Relaxed structures: BiFeTa2O8

A uniaxial stress strained BiFeTa2O8 along [010]. Positive strain is tensile. Indices refer to the conventional cell of the ordered crystal (Cm). The atoms and the rest of the lattice relaxed, so that the only stress is the imposed one.

BiFeTa2O8 (Cm), -1% uniaxial strain along [010], spin-polarized, relaxed in PBEsol (VASP):
{"group": "Cm", "cell": {"a": 12.768, "b": 3.821, "c": 6.217, "beta": 90.64}, "sites": [["Bi", "2a", 0.2665, 0.5, 0.3138], ["Fe", "2a", 0.2055, 0, 0.7894], ["O", "2a", 0.063, 0, 0.8969], ["O", "2a", 0.0817, 0.5, 0.2247], ["O", "2a", 0.1645, 0, 0.4934], ["O", "2a", 0.2221, 0, 0.1194], ["O", "2a", 0.2587, 0.5, 0.7728], ["O", "2a", 0.3893, 0, 0.7672], ["O", "2a", 0.4109, 0.5, 0.11], ["O", "2a", 0.4623, 0.5, 0.49], ["Ta", "2a", 0.0576, 0, 0.2376], ["Ta", "2a", 0.4178, 0.5, 0.785]]}

BiFeTa2O8 (Cm), +1% uniaxial strain along [010], spin-polarized, relaxed in PBEsol (VASP):
{"group": "Cm", "cell": {"a": 12.633, "b": 3.898, "c": 6.211, "beta": 90.52}, "sites": [["Bi", "2a", 0.2654, 0.5, 0.315], ["Fe", "2a", 0.2082, 0, 0.7889], ["O", "2a", 0.0638, 0, 0.8962], ["O", "2a", 0.0786, 0.5, 0.2284], ["O", "2a", 0.1662, 0, 0.4927], ["O", "2a", 0.2222, 0, 0.1195], ["O", "2a", 0.2577, 0.5, 0.7699], ["O", "2a", 0.3905, 0, 0.7714], ["O", "2a", 0.4103, 0.5, 0.1093], ["O", "2a", 0.4614, 0.5, 0.4895], ["Ta", "2a", 0.0587, 0, 0.2351], ["Ta", "2a", 0.4169, 0.5, 0.7841]]}

BiFeTa2O8 (Cm), +2% uniaxial strain along [010], spin-polarized, relaxed in PBEsol (VASP):
{"group": "Cm", "cell": {"a": 12.57, "b": 3.936, "c": 6.207, "beta": 90.47}, "sites": [["Bi", "2a", 0.2647, 0.5, 0.316], ["Fe", "2a", 0.2095, 0, 0.7889], ["O", "2a", 0.0642, 0, 0.8959], ["O", "2a", 0.0775, 0.5, 0.2297], ["O", "2a", 0.1671, 0, 0.4925], ["O", "2a", 0.2223, 0, 0.1196], ["O", "2a", 0.2572, 0.5, 0.7687], ["O", "2a", 0.3908, 0, 0.7727], ["O", "2a", 0.41, 0.5, 0.1089], ["O", "2a", 0.4611, 0.5, 0.4893], ["Ta", "2a", 0.0592, 0, 0.2341], ["Ta", "2a", 0.4164, 0.5, 0.7838]]}

BiFeTa2O8 (Cm), +2% uniaxial strain along [010], other dimensions held, spin-polarized, relaxed in PBEsol (VASP):
{"group": "Cm", "cell": {"a": 12.701, "b": 3.936, "c": 6.214, "beta": 90.51}, "sites": [["Bi", "2a", 0.2642, 0.5, 0.3129], ["Fe", "2a", 0.2083, 0, 0.7884], ["O", "2a", 0.0636, 0, 0.8964], ["O", "2a", 0.0783, 0.5, 0.2304], ["O", "2a", 0.1667, 0, 0.4924], ["O", "2a", 0.2212, 0, 0.1187], ["O", "2a", 0.2585, 0.5, 0.769], ["O", "2a", 0.3912, 0, 0.7731], ["O", "2a", 0.4107, 0.5, 0.1097], ["O", "2a", 0.462, 0.5, 0.4902], ["Ta", "2a", 0.0587, 0, 0.2348], ["Ta", "2a", 0.4166, 0.5, 0.7838]]}
